Computed properties of CuSnSiP3 (Cm)

CuSnSiP3 was derived from CuGeSiP3 (Cm) by rearranging the Cu and Ge atoms into a pattern of space group Cm, then replacing Ge by Sn.

Method
r2SCAN: meta-GGA DFT (VASP), gave the structure
PBEsol: plane-wave DFT (VASP), relaxed for itself
PET-OMat-S: machine-learned potential, relaxed for itself

Computing times, on virtual CPUs of a shared AMD EPYC server
Method | k-points | One run
r2SCAN (VASP) | 6×6×5 | not given
r2SCAN (GPAW) | 6×6×5 | 8.3 min on 8 CPUs
PBEsol (VASP) | 6×6×5 | not given
HSE06 (VASP) | 6×6×6 | not given
PET-OMat-S | n/a | under 1 s on 1 CPU
One run is the wall time to compute the 12-atom cell from scratch, at fixed geometry with those k-points, plus any analysis of its bands, orbitals and charges, which differs between methods. HSE06 (VASP) takes its exact exchange from every second k-point along each axis.

The formation energy's elemental references include orthorhombic P. The density of states is a broadened average over interpolated bands, and can be 20% or more from the value at the Fermi level itself.

Structure
The crystal is monoclinic, Cm (No. 8), with a = 6.682 Å, b = 11.473 Å, c = 6.666 Å, β = 109.9°. Its sites are Si 2a (0.666, 0, 0.034), 2a (0.141, 0, 0.489); P 2a (0.031, 0, 0.131), 2a (0.516, 0, 0.650), 4b (0.020, 0.3326, 0.089), 4b (0.056, 0.1539, 0.659); Cu 4b (0.162, 0.1627, 0.019); Sn 4b (0.157, 0.3298, 0.481).

Stability
At 0 K, PET-OMat-S finds no imaginary vibration at the zone centre.

Properties
Formation energy (eV/atom): r2SCAN gives −0.131, PBEsol gives −0.103, PET-OMat-S gives −0.104
Volume per atom (Å³): r2SCAN gives 20.02, PBEsol gives 19.82, PET-OMat-S gives 20.47
Bulk modulus (GPa): PET-OMat-S gives 74
Density of states within 0.4 eV of E_F (states/eV per atom): r2SCAN gives 0.13, PBEsol gives 0.17

It has no band gap in r2SCAN, and the states at the Fermi level are mainly P p and Cu d.